NiPd2In3 (P3m1)

NiPd2In3 was modelled from NiAg2In3 (P3m1; itself made from Ag by substitution) by replacing Ag by Pd.

Method
PBEsol: plane-wave DFT (VASP), gave the structure
SevenNet-l3i5: machine-learned potential, relaxed for itself
r2SCAN: meta-GGA DFT (VASP), relaxed for itself

Computing times, on virtual CPUs of a shared Intel Xeon server
Method | k-points | One run
PBEsol (VASP) | 13×13×3 | not given
v2-sregTM (VASP) | 13×13×3 | not given
r2SCAN (VASP) | 13×13×3 | not given
SevenNet-l3i5 | n/a | under 1 s on 1 CPU
PBEsol+DMFT (w2dynamics) | 14×14×4 | 12 min on 8 CPUs
One run is the wall time to compute the 6-atom cell from scratch, at fixed geometry with those k-points, plus any analysis of its bands, orbitals and charges, which differs between methods. DMFT's k-points and times are for primitive cells, which can have fewer atoms, and one run covers its bands and all the iterations of its loop.

A machine-learned potential finds that this structure, once disturbed, distorts and gains at least 172 meV per atom. The properties listed below are for a state with no moment on Ni. The density of states is a broadened average over interpolated bands, and can be 20% or more from the value at the Fermi level itself.

Properties
Method | Formation energy (eV/atom) | Volume per atom (Å³) | Density of states at E_F (states/eV per atom)
PBEsol | −0.093 | 17.87 | 0.52
SevenNet-l3i5 | −0.101 | 19.46 | n/a
r2SCAN | −0.109 | 18.49 | 0.44

It has no band gap in PBEsol, and the states at the Fermi level are mainly Ni d and Pd d. Dynamical mean-field theory (PBEsol+DMFT in w2dynamics; U = 8.5 eV and J = 0.93 eV on Ni d; U = 5.1 eV and J = 0.7 eV on Pd d) describes the paramagnet at 600 K. Such results depend on U and J. The paramagnet is a Fermi liquid. It has a mass enhancement of 1.4 and no large unscreened d moment.

Stability
At 0 K, SevenNet-l3i5 finds almost no stiffness against one strain.

Structure
The crystal is trigonal (P3m1). Its primitive cell in POSCAR format:
NiPd2In3
1.0
3.1588 0 0
-1.5794 2.7356 0
0 0 12.4058
Ni Pd In
1 2 3
Direct
0 0 0.9295
0.6667 0.3333 0.0746
0.6667 0.3333 0.4043
0 0 0.2365
0 0 0.5711
0.6667 0.3333 0.784